Relaxed structures: Al3PAsSb

One point defect at a time was put into Al3PAsSb: Al vacancy (next to 1 As, 1 P and 2 Sb); Al-on-Sb antisite. The perfect cell has 54 atoms. Its lattice was held, and the atoms relaxed.

A neutral Al vacancy (next to 1 As, 1 P and 2 Sb) in Al3PAsSb (Cm), 54-atom cell, spin-polarized, relaxed in PBEsol:
53
Lattice="-1.8453 6.1128 -10.4117 -1.8453 -6.1128 -10.4117 -9.2079 -6.1128 5.2026" pbc="T T T"
Al -9.755 -4.152 -17.179
Al -3.057 -1.968 -17.187
Al -3.057 1.968 -17.187
P -3.672 0 -15.945
Al -6.041 0 -15.72
Sb -6.774 -2.065 -14.274
Al -2.626 0 -13.815
As -9.871 -4.111 -12.592
As -3.102 -2.105 -12.584
As -3.102 2.105 -12.584
Al -5.41 -6.113 -12.011
Al -5.48 -2.065 -11.96
Al -5.48 2.065 -11.96
P -6.103 0 -10.858
P -6.11 -4.108 -10.835
Al -8.471 -4.072 -10.565
Al -8.465 0 -10.576
Sb -2.421 0 -9.172
Sb -9.227 -6.113 -9.071
Sb -2.44 -4.555 -9.141
Sb -9.224 -2.033 -9.085
Sb -2.44 4.555 -9.141
Al -5.065 -8.076 -8.695
Al -5.065 -4.15 -8.695
Al -5.042 0 -8.734
As -5.511 -2.057 -7.438
As -5.511 2.057 -7.438
As -5.637 -6.113 -7.313
Al -7.909 -1.961 -6.767
Al -8.02 -6.113 -6.716
P -1.812 -2.055 -5.699
P -1.812 2.055 -5.699
P -8.578 -8.215 -5.637
P -8.578 -4.011 -5.637
P -8.634 0 -5.648
Al -4.162 -2.037 -5.381
Al -4.162 2.037 -5.381
Al -10.929 -8.368 -5.35
Al -10.929 -3.858 -5.349
Sb -4.929 -4.048 -3.862
Sb -4.903 0 -3.896
Al -7.553 0 -3.58
Al -7.556 -8.18 -3.496
Al -7.556 -4.046 -3.496
Al -0.818 -1.955 -3.517
Al -0.818 1.955 -3.517
As -8.014 -6.113 -2.201
As -8.026 -2.002 -2.18
As -1.174 0 -2.077
Al -10.404 -6.113 -1.613
P -4.265 -2.005 -0.424
Al -6.626 -2.04 -0.153
Sb -7.379 -4.079 1.326

A neutral Al-on-Sb antisite in Al3PAsSb (Cm), 54-atom cell, relaxed in PBEsol:
54
Lattice="-1.8453 6.1128 -10.4117 -1.8453 -6.1128 -10.4117 -9.2079 -6.1128 5.2026" pbc="T T T"
Al -9.667 -4.075 -17.26
Al -3.041 2.038 -17.138
P -3.654 0.001 -15.974
Al -6.022 0.009 -15.751
Sb -6.755 -2.049 -14.318
Al -9.374 -6.079 -13.912
Al -2.619 -0.009 -13.849
As -9.873 -4.075 -12.572
As -3.118 -2.106 -12.625
As -3.105 2.038 -12.528
Al -12.241 -8.085 -12.001
Al -5.5 -6.082 -11.988
Al -5.5 -2.069 -11.988
Al -5.497 2.038 -11.961
P -6.109 -0.024 -10.852
P -6.166 -4.075 -10.848
Al -8.471 -0.016 -10.561
Al -8.504 -4.075 -10.546
Sb -9.221 -6.115 -9.075
Sb -9.221 -2.036 -9.075
Sb -2.429 -0.279 -9.144
Sb -2.429 4.354 -9.144
Al -2.621 -4.075 -8.803
Al -5.057 -8.078 -8.724
Al -5.132 -4.075 -8.718
Al -5.057 -0.072 -8.724
As -5.445 2.038 -7.481
As -5.604 -6.1 -7.355
As -5.604 -2.05 -7.355
Al -7.979 -6.117 -6.746
Al -7.979 -2.033 -6.746
P -1.814 2.038 -5.763
P -8.519 -8.214 -5.663
P -8.519 0.064 -5.663
P -8.611 -4.075 -5.599
P -1.809 -2.038 -5.563
Al -10.856 -11.832 -5.481
Al -10.856 -8.544 -5.481
Al -4.158 2.038 -5.382
Al -10.964 -4.075 -5.265
Al -4.177 -2.046 -5.339
Sb -4.921 -4.075 -3.869
Sb -4.91 0.012 -3.907
Al -0.795 2.038 -3.622
Al -7.528 -8.184 -3.5
Al -7.54 -4.075 -3.481
Al -0.774 -2.029 -3.437
As -8.011 -6.136 -2.194
As -8.011 -2.014 -2.194
As -1.273 0.069 -2.213
Al -10.396 -6.178 -1.589
P -4.264 -2.014 -0.441
Al -6.626 -2.022 -0.149
Sb -7.358 -4.075 1.293
